Relaxed structures: Ti3Co3Ge2Si

One point defect at a time was put into Ti3Co3Ge2Si: Ge vacancy (next to 6 Co and 3 Ti); Si-on-Ge antisite (next to 6 Co and 3 Ti). The perfect cell has 27 atoms. Its lattice was held, and the atoms relaxed.

A neutral Si-on-Ge antisite (next to 6 Co and 3 Ti) in Ti3Co3Ge2Si (P3), 27-atom cell, relaxed in PBEsol (GPAW):
{"group": "R3", "cell": {"a": 10.459, "c": 11.193}, "sites": [["Co", "9b", 0.161, 0.0763, 0.9958], ["Co", "9b", 0.1612, 0.0763, 0.6707], ["Co", "9b", 0.1631, 0.077, 0.3332], ["Ge", "3a", 0, 0, 0.1651], ["Ge", "3a", 0, 0, 0.5013], ["Ge", "9b", 0.0007, 0.6674, 0.6668], ["Si", "3a", 0, 0, 0.8332], ["Si", "9b", 0.0009, 0.3334, 0.6667], ["Ti", "9b", 0.0421, 0.5182, 0.1659], ["Ti", "9b", 0.0423, 0.5182, 0.8336], ["Ti", "9b", 0.0456, 0.52, 0.5008]]}
